Relaxed structures: Zr4Fe6AlSb

In Zr4Fe6AlSb, the spins of the Fe atoms were started parallel, alternating in sign from one plane of Fe to the next, or absent. Indices refer to the conventional cell of the ordered crystal (P-3m1). The atoms, the lattice and the sizes of the moments relaxed in each state.

Zr4Fe6AlSb (P-3m1), spins alternating (0001) planes, relaxed in PBEsol (GPAW):
{"group": "P-3m1", "cell": {"a": 5.024, "c": 8.202}, "sites": [["Al", "1a", 0, 0, 0], ["Fe", "6i", 0.1756, 0.3512, 0.2434], ["Sb", "1b", 0, 0, 0.5], ["Zr", "2d", "1/3", "2/3", 0.573], ["Zr", "2d", "1/3", "2/3", 0.9367]]}

Zr4Fe6AlSb (P-3m1), no spin, relaxed in PBEsol (GPAW):
{"group": "P-3m1", "cell": {"a": 5.071, "c": 7.881}, "sites": [["Al", "1a", 0, 0, 0], ["Fe", "6i", 0.1815, 0.363, 0.7542], ["Sb", "1b", 0, 0, 0.5], ["Zr", "2d", "1/3", "2/3", 0.0657], ["Zr", "2d", "1/3", "2/3", 0.4312]]}
